Relaxed structures: AlSiCN

A uniaxial stress strained AlSiCN along [11-20]. Positive strain is tensile. Indices refer to the conventional cell of the ordered crystal (P3m1). The atoms and the rest of the lattice relaxed, so that the only stress is the imposed one.

AlSiCN (P3m1), relaxed in AM05 (VASP):
{"group": "P3m1", "cell": {"a": 3.094, "c": 5.023}, "sites": [["Al", "1a", 0, 0, 0.0002], ["C", "1a", 0, 0, 0.6012], ["N", "1b", "1/3", "2/3", 0.1297], ["Si", "1b", "1/3", "2/3", 0.4901]]}

AlSiCN (P3m1), -0.8% uniaxial strain along [11-20], relaxed in r2SCAN (VASP):
{"group": "Cm", "cell": {"a": 5.361, "b": 3.065, "c": 5.025, "beta": 90.03}, "sites": [["Al", "2a", 0.4998, 0.5, 0], ["C", "2a", 0.4991, 0.5, 0.3982], ["N", "2a", 0.1676, 0.5, 0.8702], ["Si", "2a", 0.1667, 0.5, 0.5103]]}

AlSiCN (P3m1), -0.8% uniaxial strain along [11-20], relaxed in PBEsol (Quantum ESPRESSO):
{"group": "Cm", "cell": {"a": 5.369, "b": 3.069, "c": 5.032, "beta": 90.03}, "sites": [["Al", "2a", 0.4998, 0.5, 0.0003], ["C", "2a", 0.4991, 0.5, 0.3985], ["N", "2a", 0.1677, 0.5, 0.8697], ["Si", "2a", 0.1668, 0.5, 0.5102]]}

AlSiCN (P3m1), -0.8% uniaxial strain along [11-20], relaxed in AM05 (VASP):
{"group": "Cm", "cell": {"a": 5.37, "b": 3.069, "c": 5.029, "beta": 90.03}, "sites": [["Al", "2a", 0.4998, 0.5, 0.0002], ["C", "2a", 0.4991, 0.5, 0.3985], ["N", "2a", 0.1677, 0.5, 0.8699], ["Si", "2a", 0.1668, 0.5, 0.5101]]}

AlSiCN (P3m1), -0.8% uniaxial strain along [11-20], relaxed in LDA (SIESTA):
{"group": "Cm", "cell": {"a": 5.337, "b": 3.051, "c": 5.008, "beta": 90.03}, "sites": [["Al", "2a", 0.4998, 0.5, 0.0011], ["C", "2a", 0.4991, 0.5, 0.3974], ["N", "2a", 0.1677, 0.5, 0.8703], ["Si", "2a", 0.1668, 0.5, 0.5099]]}

AlSiCN (P3m1), -1.6% uniaxial strain along [11-20], relaxed in r2SCAN (VASP):
{"group": "Cm", "cell": {"a": 5.37, "b": 3.04, "c": 5.03, "beta": 90.06}, "sites": [["Al", "2a", 0.4996, 0.5, 0.0005], ["C", "2a", 0.4983, 0.5, 0.3979], ["N", "2a", 0.1686, 0.5, 0.8698], ["Si", "2a", 0.1668, 0.5, 0.5105]]}

AlSiCN (P3m1), -1.6% uniaxial strain along [11-20], relaxed in PBEsol (Quantum ESPRESSO):
{"group": "Cm", "cell": {"a": 5.379, "b": 3.044, "c": 5.038, "beta": 90.06}, "sites": [["Al", "2a", 0.4996, 0.5, 0.0008], ["C", "2a", 0.4981, 0.5, 0.3982], ["N", "2a", 0.1687, 0.5, 0.8694], ["Si", "2a", 0.1669, 0.5, 0.5104]]}

AlSiCN (P3m1), -1.6% uniaxial strain along [11-20], relaxed in AM05 (VASP):
{"group": "Cm", "cell": {"a": 5.38, "b": 3.045, "c": 5.035, "beta": 90.06}, "sites": [["Al", "2a", 0.4996, 0.5, 0.0007], ["C", "2a", 0.4981, 0.5, 0.3982], ["N", "2a", 0.1687, 0.5, 0.8696], ["Si", "2a", 0.1669, 0.5, 0.5103]]}

AlSiCN (P3m1), -1.6% uniaxial strain along [11-20], relaxed in LDA (SIESTA):
{"group": "Cm", "cell": {"a": 5.347, "b": 3.026, "c": 5.013, "beta": 90.06}, "sites": [["Al", "2a", 0.4996, 0.5, 0.0015], ["C", "2a", 0.4981, 0.5, 0.3971], ["N", "2a", 0.1687, 0.5, 0.87], ["Si", "2a", 0.1669, 0.5, 0.5101]]}

AlSiCN (P3m1), -2.4% uniaxial strain along [11-20], relaxed in r2SCAN (VASP):
{"group": "Cm", "cell": {"a": 5.38, "b": 3.015, "c": 5.035, "beta": 90.09}, "sites": [["Al", "2a", 0.4994, 0.5, 0.0009], ["C", "2a", 0.4974, 0.5, 0.3976], ["N", "2a", 0.1696, 0.5, 0.8695], ["Si", "2a", 0.1669, 0.5, 0.5107]]}

AlSiCN (P3m1), -2.4% uniaxial strain along [11-20], relaxed in PBEsol (Quantum ESPRESSO):
{"group": "Cm", "cell": {"a": 5.389, "b": 3.019, "c": 5.043, "beta": 90.09}, "sites": [["Al", "2a", 0.4994, 0.5, 0.0012], ["C", "2a", 0.4972, 0.5, 0.3979], ["N", "2a", 0.1697, 0.5, 0.869], ["Si", "2a", 0.167, 0.5, 0.5106]]}

AlSiCN (P3m1), -2.4% uniaxial strain along [11-20], relaxed in AM05 (VASP):
{"group": "Cm", "cell": {"a": 5.39, "b": 3.02, "c": 5.041, "beta": 90.09}, "sites": [["Al", "2a", 0.4994, 0.5, 0.0012], ["C", "2a", 0.4972, 0.5, 0.3978], ["N", "2a", 0.1697, 0.5, 0.8692], ["Si", "2a", 0.167, 0.5, 0.5105]]}

AlSiCN (P3m1), -2.4% uniaxial strain along [11-20], relaxed in LDA (SIESTA):
{"group": "Cm", "cell": {"a": 5.357, "b": 3.001, "c": 5.018, "beta": 90.09}, "sites": [["Al", "2a", 0.4993, 0.5, 0.0019], ["C", "2a", 0.4972, 0.5, 0.3967], ["N", "2a", 0.1697, 0.5, 0.8697], ["Si", "2a", 0.1671, 0.5, 0.5103]]}

AlSiCN (P3m1), -2.4% uniaxial strain along [11-20], other dimensions held, relaxed in r2SCAN (VASP):
{"group": "Cm", "cell": {"a": 5.351, "b": 3.015, "c": 5.02, "beta": 90.0}, "sites": [["Al", "2a", 0.4994, 0.5, 0.001], ["C", "2a", 0.498, 0.5, 0.3975], ["N", "2a", 0.169, 0.5, 0.8696], ["Si", "2a", 0.1669, 0.5, 0.5105]]}

AlSiCN (P3m1), -2.4% uniaxial strain along [11-20], other dimensions held, relaxed in PBEsol (Quantum ESPRESSO):
{"group": "Cm", "cell": {"a": 5.358, "b": 3.019, "c": 5.026, "beta": 90.0}, "sites": [["Al", "2a", 0.4994, 0.5, 0.0014], ["C", "2a", 0.4978, 0.5, 0.3978], ["N", "2a", 0.1691, 0.5, 0.8691], ["Si", "2a", 0.167, 0.5, 0.5104]]}

AlSiCN (P3m1), -2.4% uniaxial strain along [11-20], other dimensions held, relaxed in AM05 (VASP):
{"group": "Cm", "cell": {"a": 5.359, "b": 3.02, "c": 5.023, "beta": 90.0}, "sites": [["Al", "2a", 0.4994, 0.5, 0.0013], ["C", "2a", 0.4978, 0.5, 0.3977], ["N", "2a", 0.1691, 0.5, 0.8693], ["Si", "2a", 0.167, 0.5, 0.5103]]}

AlSiCN (P3m1), -2.4% uniaxial strain along [11-20], other dimensions held, relaxed in LDA (SIESTA):
{"group": "Cm", "cell": {"a": 5.326, "b": 3.001, "c": 5.003, "beta": 90.0}, "sites": [["Al", "2a", 0.4993, 0.5, 0.002], ["C", "2a", 0.4979, 0.5, 0.3966], ["N", "2a", 0.1691, 0.5, 0.8698], ["Si", "2a", 0.1671, 0.5, 0.5103]]}
